Mo2VMn3 (R-3m)

This crystal was modelled from Mo2CrMn3 (R-3m) by replacing Cr by V.

Method
The geometry is from r2SCAN (our DFT code, 500 eV cutoff) under symmetry constraints. Values from the hybrid HSE06 (our DFT code) and PBEsol (our DFT code) follow a separate relaxation.

Computing times, on virtual CPUs of a shared AMD EPYC server
Method | k-points | One run
r2SCAN (our DFT code) | 10×10×10 | 51 s on 1 CPU
PBEsol (our DFT code) | 10×10×10 | 28 s on 1 CPU
MS-B86bl (VASP) | 10×10×10 | not given
r2SCAN+rVV10 (our DFT code) | 10×10×10 | 59 s on 1 CPU
HSE06 (our DFT code) | 8×8×8 | 30 s on 6 CPUs
RPA@r2SCAN (VASP) | n/a | not given
PBEsol+DMFT (w2dynamics) | 12×12×12 | not given
One run is the wall time to compute the 6-atom cell from scratch, at fixed geometry with those k-points, plus any analysis of its bands, orbitals and charges, which differs between methods. The RPA's time for a cell covers about twenty starts of its program, on the primitive cell and several k-meshes, which count as one run. DMFT's k-points and times are for primitive cells, which can have fewer atoms, and one run covers its bands and all the iterations of its loop.

The properties listed below are for a state with no moment on Mn. The formation energy's elemental references include antiferromagnetic fcc Mn. HSE06 tends to make a metal's bands too wide and its moments too large, so a GGA is often nearer to measurement. The density of states is a broadened average over interpolated bands, and can be 20% or more from the value at the Fermi level itself. A review of the runs doubts the formation energy from r2SCAN (our DFT code), r2SCAN+rVV10 (our DFT code), MS-B86bl (VASP) and HSE06 (our DFT code), as a missing or small moment may come from starting with too little spin, or none.

Structure
{"space_group": "R-3m (No. 166, hexagonal axes)", "abc_angstrom": [4.785, 4.785, 11.448], "angles": [90, 90, 120], "sites": [["V", "3a", 0, 0, 0], ["Mn", "9d", 0, 0.5, 0.5], ["Mo", "6c", 0, 0, 0.3737]]}

Stability
At 0 K, r2SCAN finds no imaginary vibration at the zone centre. In r2SCAN it is unstable against its elements. The RPA's numerical error is about 5 meV per atom in a crystal with a clear gap and 15 in one without, or at times three times that, so it doesn't resolve smaller differences. Its formation energies count from magnetic elements whose own energies can be 0.1 to 0.2 eV per atom off. In RPA@r2SCAN (VASP), at the r2SCAN geometry, this crystal's formation energy from the elements is −0.032 eV/atom.

Properties
Property | r2SCAN | HSE06 | PBEsol
Formation energy (eV/atom) | 0.173 | n/a | −0.078
Volume per atom (Å³) | 12.61 | 12.40 | 12.42
Bulk modulus (GPa) | n/a | n/a | 284
Density of states at E_F (states/eV per atom) | 1.38 | 0.64 | 1.53
Shear modulus (GPa) | n/a | n/a | 96
Debye temperature from elasticity (K) | n/a | n/a | 469

It has no band gap in r2SCAN, and the states at the Fermi level are mainly Mn d and Mo d. It has none in HSE06 either. The machine-learned potential PET-OMat-S disagrees on the shear modulus, giving 63 GPa. Dynamical mean-field theory (PBEsol+DMFT in w2dynamics; U = 6 eV and J = 0.76 eV on Mn d; U = 3.2 eV and J = 0.53 eV on Mo d; U = 4.9 eV and J = 0.64 eV on V d) describes the paramagnet at 600 K. Such results depend on U and J. The paramagnet is a Fermi liquid. It has a mass enhancement of 1.5 and no large unscreened d moment.